Relaxed structures: HfSeH2

Biaxial strain was applied to HfSeH2 in the (0001) plane. Positive strain is tensile. Indices refer to the conventional cell of the ordered crystal (R-3m). The atoms and the rest of the lattice relaxed, so that the only stress is the imposed one.

HfSeH2 (R-3m), relaxed in rev-vdW-DF2 (VASP):
{"group": "R-3m", "cell": {"a": 3.479, "c": 29.047}, "sites": [["H", "6c", 0, 0, 0.185], ["H", "6c", 0, 0, 0.457], ["Hf", "6c", 0, 0, 0.1141], ["Se", "6c", 0, 0, 0.2796]]}

HfSeH2 (R-3m), relaxed in vdW-DF3-opt1 (Quantum ESPRESSO):
{"group": "R-3m", "cell": {"a": 3.474, "c": 28.914}, "sites": [["H", "6c", 0, 0, 0.1851], ["H", "6c", 0, 0, 0.4569], ["Hf", "6c", 0, 0, 0.1138], ["Se", "6c", 0, 0, 0.2799]]}

HfSeH2 (R-3m), relaxed in optB88-vdW (CP2K):
{"group": "R-3m", "cell": {"a": 3.472, "c": 29.297}, "sites": [["H", "6c", 0, 0, 0.1842], ["H", "6c", 0, 0, 0.457], ["Hf", "6c", 0, 0, 0.115], ["Se", "6c", 0, 0, 0.2784]]}

HfSeH2 (R-3m), -1% biaxial strain in the (0001) plane, relaxed in HSE06+D3 (VASP):
{"group": "R-3m", "cell": {"a": 3.421, "c": 29.398}, "sites": [["H", "6c", 0, 0, 0.1847], ["H", "6c", 0, 0, 0.458], ["Hf", "6c", 0, 0, 0.1148], ["Se", "6c", 0, 0, 0.2775]]}

HfSeH2 (R-3m), -1% biaxial strain in the (0001) plane, relaxed in rVV10 (our DFT code):
{"group": "R-3m", "cell": {"a": 3.491, "c": 29.432}, "sites": [["H", "6c", 0, 0, 0.1847], ["H", "6c", 0, 0, 0.4567], ["Hf", "6c", 0, 0, 0.1139], ["Se", "6c", 0, 0, 0.2798]]}

HfSeH2 (R-3m), -1% biaxial strain in the (0001) plane, relaxed in r2SCAN+D3(BJ) (our DFT code):
{"group": "R-3m", "cell": {"a": 3.443, "c": 29.213}, "sites": [["H", "6c", 0, 0, 0.1846], ["H", "6c", 0, 0, 0.4573], ["Hf", "6c", 0, 0, 0.1142], ["Se", "6c", 0, 0, 0.2787]]}

HfSeH2 (R-3m), -1% biaxial strain in the (0001) plane, relaxed in rev-vdW-DF2 (VASP):
{"group": "R-3m", "cell": {"a": 3.444, "c": 29.174}, "sites": [["H", "6c", 0, 0, 0.185], ["H", "6c", 0, 0, 0.4572], ["Hf", "6c", 0, 0, 0.1142], ["Se", "6c", 0, 0, 0.2796]]}

HfSeH2 (R-3m), -1% biaxial strain in the (0001) plane, relaxed in r2SCAN+rVV10 (VASP):
{"group": "R-3m", "cell": {"a": 3.443, "c": 29.284}, "sites": [["H", "6c", 0, 0, 0.1846], ["H", "6c", 0, 0, 0.4574], ["Hf", "6c", 0, 0, 0.1143], ["Se", "6c", 0, 0, 0.2784]]}

HfSeH2 (R-3m), -1% biaxial strain in the (0001) plane, relaxed in optB88-vdW (CP2K):
{"group": "R-3m", "cell": {"a": 3.438, "c": 29.431}, "sites": [["H", "6c", 0, 0, 0.1843], ["H", "6c", 0, 0, 0.4572], ["Hf", "6c", 0, 0, 0.1152], ["Se", "6c", 0, 0, 0.2784]]}

HfSeH2 (R-3m), -2% biaxial strain in the (0001) plane, relaxed in HSE06+D3 (VASP):
{"group": "R-3m", "cell": {"a": 3.387, "c": 29.531}, "sites": [["H", "6c", 0, 0, 0.1848], ["H", "6c", 0, 0, 0.4582], ["Hf", "6c", 0, 0, 0.1149], ["Se", "6c", 0, 0, 0.2774]]}

HfSeH2 (R-3m), -2% biaxial strain in the (0001) plane, relaxed in rVV10 (our DFT code):
{"group": "R-3m", "cell": {"a": 3.456, "c": 29.575}, "sites": [["H", "6c", 0, 0, 0.1848], ["H", "6c", 0, 0, 0.4569], ["Hf", "6c", 0, 0, 0.114], ["Se", "6c", 0, 0, 0.2798]]}

HfSeH2 (R-3m), -2% biaxial strain in the (0001) plane, relaxed in r2SCAN+D3(BJ) (our DFT code):
{"group": "R-3m", "cell": {"a": 3.408, "c": 29.333}, "sites": [["H", "6c", 0, 0, 0.1847], ["H", "6c", 0, 0, 0.4575], ["Hf", "6c", 0, 0, 0.1143], ["Se", "6c", 0, 0, 0.2787]]}

HfSeH2 (R-3m), -2% biaxial strain in the (0001) plane, relaxed in rev-vdW-DF2 (VASP):
{"group": "R-3m", "cell": {"a": 3.409, "c": 29.307}, "sites": [["H", "6c", 0, 0, 0.185], ["H", "6c", 0, 0, 0.4575], ["Hf", "6c", 0, 0, 0.1143], ["Se", "6c", 0, 0, 0.2796]]}

HfSeH2 (R-3m), -2% biaxial strain in the (0001) plane, relaxed in r2SCAN+rVV10 (VASP):
{"group": "R-3m", "cell": {"a": 3.409, "c": 29.412}, "sites": [["H", "6c", 0, 0, 0.1846], ["H", "6c", 0, 0, 0.4576], ["Hf", "6c", 0, 0, 0.1144], ["Se", "6c", 0, 0, 0.2785]]}

HfSeH2 (R-3m), -2% biaxial strain in the (0001) plane, relaxed in optB88-vdW (CP2K):
{"group": "R-3m", "cell": {"a": 3.403, "c": 29.576}, "sites": [["H", "6c", 0, 0, 0.1844], ["H", "6c", 0, 0, 0.4574], ["Hf", "6c", 0, 0, 0.1153], ["Se", "6c", 0, 0, 0.2783]]}

HfSeH2 (R-3m), -3% biaxial strain in the (0001) plane, relaxed in HSE06+D3 (VASP):
{"group": "R-3m", "cell": {"a": 3.352, "c": 29.656}, "sites": [["H", "6c", 0, 0, 0.1848], ["H", "6c", 0, 0, 0.4585], ["Hf", "6c", 0, 0, 0.1149], ["Se", "6c", 0, 0, 0.2775]]}

HfSeH2 (R-3m), -3% biaxial strain in the (0001) plane, relaxed in rVV10 (our DFT code):
{"group": "R-3m", "cell": {"a": 3.42, "c": 29.724}, "sites": [["H", "6c", 0, 0, 0.1848], ["H", "6c", 0, 0, 0.4571], ["Hf", "6c", 0, 0, 0.1142], ["Se", "6c", 0, 0, 0.2798]]}

HfSeH2 (R-3m), -3% biaxial strain in the (0001) plane, relaxed in r2SCAN+D3(BJ) (our DFT code):
{"group": "R-3m", "cell": {"a": 3.373, "c": 29.452}, "sites": [["H", "6c", 0, 0, 0.1848], ["H", "6c", 0, 0, 0.4577], ["Hf", "6c", 0, 0, 0.1144], ["Se", "6c", 0, 0, 0.2788]]}

HfSeH2 (R-3m), -3% biaxial strain in the (0001) plane, relaxed in rev-vdW-DF2 (VASP):
{"group": "R-3m", "cell": {"a": 3.375, "c": 29.448}, "sites": [["H", "6c", 0, 0, 0.1851], ["H", "6c", 0, 0, 0.4578], ["Hf", "6c", 0, 0, 0.1144], ["Se", "6c", 0, 0, 0.2796]]}

HfSeH2 (R-3m), -3% biaxial strain in the (0001) plane, relaxed in vdW-DF3-opt1 (Quantum ESPRESSO):
{"group": "R-3m", "cell": {"a": 3.37, "c": 29.34}, "sites": [["H", "6c", 0, 0, 0.1852], ["H", "6c", 0, 0, 0.4578], ["Hf", "6c", 0, 0, 0.1143], ["Se", "6c", 0, 0, 0.2797]]}

HfSeH2 (R-3m), -3% biaxial strain in the (0001) plane, relaxed in r2SCAN+rVV10 (VASP):
{"group": "R-3m", "cell": {"a": 3.374, "c": 29.547}, "sites": [["H", "6c", 0, 0, 0.1847], ["H", "6c", 0, 0, 0.4579], ["Hf", "6c", 0, 0, 0.1145], ["Se", "6c", 0, 0, 0.2785]]}

HfSeH2 (R-3m), -3% biaxial strain in the (0001) plane, relaxed in optB88-vdW (CP2K):
{"group": "R-3m", "cell": {"a": 3.368, "c": 29.724}, "sites": [["H", "6c", 0, 0, 0.1845], ["H", "6c", 0, 0, 0.4577], ["Hf", "6c", 0, 0, 0.1154], ["Se", "6c", 0, 0, 0.2782]]}

HfSeH2 (R-3m), -3% biaxial strain in the (0001) plane, other dimensions held, relaxed in HSE06+D3 (VASP):
{"group": "R-3m", "cell": {"a": 3.352, "c": 29.322}, "sites": [["H", "6c", 0, 0, 0.1849], ["H", "6c", 0, 0, 0.4581], ["Hf", "6c", 0, 0, 0.1145], ["Se", "6c", 0, 0, 0.2786]]}

HfSeH2 (R-3m), -3% biaxial strain in the (0001) plane, other dimensions held, relaxed in rVV10 (our DFT code):
{"group": "R-3m", "cell": {"a": 3.42, "c": 29.297}, "sites": [["H", "6c", 0, 0, 0.1851], ["H", "6c", 0, 0, 0.4567], ["Hf", "6c", 0, 0, 0.1136], ["Se", "6c", 0, 0, 0.281]]}

HfSeH2 (R-3m), -3% biaxial strain in the (0001) plane, other dimensions held, relaxed in r2SCAN+D3(BJ) (our DFT code):
{"group": "R-3m", "cell": {"a": 3.373, "c": 29.103}, "sites": [["H", "6c", 0, 0, 0.185], ["H", "6c", 0, 0, 0.4574], ["Hf", "6c", 0, 0, 0.114], ["Se", "6c", 0, 0, 0.2799]]}

HfSeH2 (R-3m), -3% biaxial strain in the (0001) plane, other dimensions held, relaxed in rev-vdW-DF2 (VASP):
{"group": "R-3m", "cell": {"a": 3.375, "c": 29.043}, "sites": [["H", "6c", 0, 0, 0.1853], ["H", "6c", 0, 0, 0.4574], ["Hf", "6c", 0, 0, 0.1138], ["Se", "6c", 0, 0, 0.2808]]}

HfSeH2 (R-3m), -3% biaxial strain in the (0001) plane, other dimensions held, relaxed in r2SCAN+rVV10 (VASP):
{"group": "R-3m", "cell": {"a": 3.374, "c": 29.163}, "sites": [["H", "6c", 0, 0, 0.1849], ["H", "6c", 0, 0, 0.4575], ["Hf", "6c", 0, 0, 0.114], ["Se", "6c", 0, 0, 0.2797]]}

HfSeH2 (R-3m), -3% biaxial strain in the (0001) plane, other dimensions held, relaxed in optB88-vdW (CP2K):
{"group": "R-3m", "cell": {"a": 3.368, "c": 29.29}, "sites": [["H", "6c", 0, 0, 0.1847], ["H", "6c", 0, 0, 0.4573], ["Hf", "6c", 0, 0, 0.1149], ["Se", "6c", 0, 0, 0.2795]]}
